Computed properties of HfWMo2N4 (P2/m)

The starting structure is that of MoN (P6_3/mmc), with 1/4 of the Mo replaced by W and 1/4 of the Mo replaced by Hf in one ordered arrangement.

PBE: plane-wave DFT (VASP), gave the structure
SevenNet-l3i5: machine-learned potential, relaxed for itself

Computing times, on virtual CPUs of a shared server
Method | k-points | One run
PBE (VASP) | 8×13×7 | 4.3 min on 2 CPUs
r2SCAN (VASP) | 8×13×7 | 2.7 min on 6 CPUs
SevenNet-l3i5 | n/a | under 1 s on 1 CPU
One run is the wall time to compute the 8-atom cell from scratch, at fixed geometry with those k-points, plus any analysis of its bands, orbitals and charges, which differs between methods.

A machine-learned potential finds that this structure, once disturbed, distorts and gains at least 9 meV per atom. The density of states is a broadened average over interpolated bands, and can be 20% or more from the value at the Fermi level itself. The k-mesh alone can make changes of about 3% in the density of states, so its trend here is hardly resolved.

The crystal is monoclinic (P2/m). Its primitive cell in fractional coordinates:
a, b, c = 4.992, 2.926, 5.776 Å; α, β, γ = 90°, 89.84°, 90°
N 0.3409 0 0.2552
N 0.1689 0.5 0.7446
N 0.8311 0.5 0.2554
N 0.6591 0 0.7448
Mo 0 0 0.5
Mo 0.5 0.5 0
Hf 0 0 0
W 0.5 0.5 0.5

Formation energy (eV/atom): PBE gives −0.631, SevenNet-l3i5 gives −0.619
Volume per atom (Å³): PBE gives 10.54, SevenNet-l3i5 gives 10.54
Bulk modulus (GPa): SevenNet-l3i5 gives 303
Density of states at E_F (states/eV per atom): PBE gives 0.45

It has no band gap in PBE, and the states at the Fermi level are mainly Mo d.

At 0 K, SevenNet-l3i5 finds it unstable, with imaginary vibration at the zone centre (down to 94i cm⁻¹).